Crystal record: YNiP (P63/mmc)

The starting structure is Materials Project mp-1102854.

VASP relaxed the atoms and the lattice in PBE, with PBE PAW potentials (P, Ni_pv, Y_sv), a 520 eV cutoff, Gaussian smearing of 0.1 eV and 8×8×2 k-points along the computed cell's own vectors. The spins are collinear and spin–orbit coupling is left out, so no moment has an orbital part. An atom's moment is the part within a sphere round it, so the atoms' moments needn't add up to the cell's.

Computing times, on virtual CPUs of a shared Intel Xeon server
Method | k-points | Work | Runs | Total CPU time
PBE (VASP) | 8×8×2 | 1 cell of 12 atoms, relaxed | 7 | 8.4 h
A total includes any relaxation, mostly from another method's geometry, and further runs for band edges, spin states, other properties or references, whose cells and meshes can differ.

The PBE formation energy is against the pure elements, each relaxed by the same method, and has no fitted corrections. In a test on known compounds, such values lay typically 0.05 eV per atom from measured enthalpies, and over 0.18 in one case of ten. It doesn't show whether the crystal is stable against other compounds.

The crystal is hexagonal, P63/mmc (No. 194), with a = 3.891 Å, c = 15.491 Å. These and the sites are of the conventional cell, and the computed one has 12 atoms.

Element | Site | Position | Spin moment in PBE (μB)
P | 4f | 2/3, 1/3, 0.1231 | 0.00
Ni | 4f | 1/3, 2/3, 0.1282 | 0.00
Y | 2a | 0, 0, 0 | 0.00
Y | 2b | 0, 0, 1/4 | 0.00

Property | Method and value
Net spin moment of the 12-atom cell | PBE gives 0.00 μB
Formation energy | PBE gives −1.245 eV/atom
Volume | PBE gives 16.93 Å³ per atom

In PBE the state given has no atom with a moment of 0.1 μB or more, and no gap or one of under 0.1 eV. Its spins started with sizes of 1.5 μB on Ni. The crystal was first relaxed from a start with parallel spins, and two other patterns of signs were then tried at that geometry. Both ended with much the same moments as the first. An order that wasn't tried may lie lower. The relaxation kept the symmetry of the atoms and their starting spins. Any distortions of under 0.02 Å were then averaged out.